Relaxed structures: Ge3BiGaTe6

One point defect at a time was put into Ge3BiGaTe6: Ge vacancy (site 1 of 3); Te vacancy (site 1 of 6); Te vacancy (site 5 of 6). The perfect cell has 33 atoms. Its lattice was held, and the atoms relaxed.

Ge3BiGaTe6 (Cm), relaxed in rVV10:
{"group": "Cm", "cell": {"a": 7.373, "b": 4.265, "c": 21.602, "beta": 96.78}, "sites": [["Bi", "2a", 0.0026, 0, 0.0021], ["Ga", "2a", 0.2232, 0.5, 0.1907], ["Ge", "2a", 0.0449, 0.5, 0.6325], ["Ge", "2a", 0.2737, 0, 0.8101], ["Ge", "2a", 0.4487, 0, 0.3636], ["Te", "2a", 0.0813, 0, 0.2562], ["Te", "2a", 0.1408, 0.5, 0.9115], ["Te", "2a", 0.1877, 0, 0.5653], ["Te", "2a", 0.3066, 0.5, 0.4313], ["Te", "2a", 0.3752, 0, 0.0988], ["Te", "2a", 0.4161, 0.5, 0.7407]]}

A neutral Ge vacancy (site 1 of 3) in Ge3BiGaTe6 (Cm), 33-atom cell, relaxed in rVV10:
32
Lattice="6.3854 3.6866 0.0161 6.3917 -3.6975 0.008 -2.169 -1.2523 -21.4567" pbc="T T T"
Te 4.103 -2.554 -19.558
Te 1.973 1.139 -19.581
Te 6.231 1.133 -19.55
Ge -0.19 -0.11 -17.295
Ge 4.117 -0.084 -17.285
Ge 8.378 -0.09 -17.276
Te 1.957 -1.347 -15.829
Te 6.204 -1.33 -15.821
Te 4.092 2.362 -15.793
Ge 4.283 -2.435 -13.313
Ge 6.424 1.229 -13.305
Te 0.055 0.032 -12.154
Te 4.238 0.025 -12.122
Te 8.533 -0.04 -12.113
Te 6.535 -1.175 -9.326
Te 2.256 -1.137 -9.334
Te 4.362 2.518 -9.335
Ge 4.381 -2.396 -7.877
Ge 2.261 1.305 -7.858
Ge 6.507 1.294 -7.869
Te 8.605 0.035 -5.53
Te 0.089 0.051 -5.547
Te 4.339 0.05 -5.538
Ga 2.24 -1.177 -4.123
Ga 6.492 -1.169 -4.115
Ga 4.379 2.528 -4.121
Te 4.148 -2.541 -2.152
Te 2.013 1.162 -2.154
Te 6.266 1.166 -2.144
Bi 4.187 -0.042 -0.038
Bi 8.449 -0.05 -0.03
Bi 6.317 3.647 -0.033

A neutral Te vacancy (site 1 of 6) in Ge3BiGaTe6 (Cm), 33-atom cell, relaxed in rVV10:
32
Lattice="6.3854 3.6866 0.0161 6.3917 -3.6975 0.008 -2.169 -1.2523 -21.4567" pbc="T T T"
Bi 6.361 -1.255 -21.395
Bi 2.101 -1.248 -21.403
Te 4.231 -2.483 -19.329
Te 2.089 1.206 -19.32
Te 6.357 1.208 -19.321
Ge 4.231 -0.29 -17.512
Ge 0.188 0.108 -17.506
Ge 8.256 0.112 -17.504
Te 2.099 -1.251 -15.862
Te 6.358 -1.254 -15.854
Ge 4.235 -2.452 -13.607
Ge 2.08 1.201 -13.61
Ge 6.386 1.196 -13.599
Te 4.229 -0.054 -12.151
Te 0.002 0.001 -12.159
Te 8.459 -0.008 -12.143
Te 2.113 -1.245 -9.295
Te 6.37 -1.245 -9.286
Te 4.236 2.446 -9.285
Ge 4.243 -2.486 -7.835
Ge 2.1 1.212 -7.837
Ge 6.36 1.22 -7.827
Te -0.016 -0.009 -5.511
Te 4.244 -0.012 -5.525
Te 8.503 -0.016 -5.517
Ga 2.117 -1.249 -4.134
Ga 6.369 -1.24 -4.126
Ga 4.227 2.441 -4.147
Te 4.254 -2.435 -1.971
Te 6.41 1.204 -1.963
Te 2.178 1.257 -1.966
Bi 0.004 0.002 -0.235

A neutral Te vacancy (site 5 of 6) in Ge3BiGaTe6 (Cm), 33-atom cell, relaxed in rVV10:
32
Lattice="6.3854 3.6866 0.0161 6.3917 -3.6975 0.008 -2.169 -1.2523 -21.4567" pbc="T T T"
Te 4.241 -2.487 -19.342
Te 2.089 1.206 -19.341
Te 6.358 1.219 -19.334
Ge -0.038 -0.022 -17.675
Ge 4.23 -0.019 -17.333
Ge 8.491 -0.025 -17.325
Te 2.104 -1.254 -15.758
Te 6.358 -1.248 -15.75
Te 4.214 2.433 -15.744
Ge 3.938 -2.31 -13.819
Ge 6.361 0.868 -13.811
Ge 2.379 1.374 -13.806
Te 4.227 -0.022 -12.192
Te 8.486 -0.026 -12.184
Te 6.368 -1.269 -9.305
Te 2.092 -1.235 -9.313
Te 4.254 2.456 -9.306
Ge 2.111 1.219 -7.851
Ge 4.227 -2.477 -7.845
Ge 6.36 1.202 -7.837
Te -0.013 -0.007 -5.513
Te 4.244 -0.012 -5.501
Te 8.503 -0.016 -5.493
Ga 6.367 -1.253 -4.109
Ga 2.105 -1.244 -4.117
Ga 4.243 2.45 -4.115
Te 4.285 -2.45 -1.948
Te 2.154 1.244 -1.947
Te 6.412 1.239 -1.94
Bi 0.018 0.01 -0.008
Bi 4.263 0.009 -0.008
Bi 8.531 -0.01 0
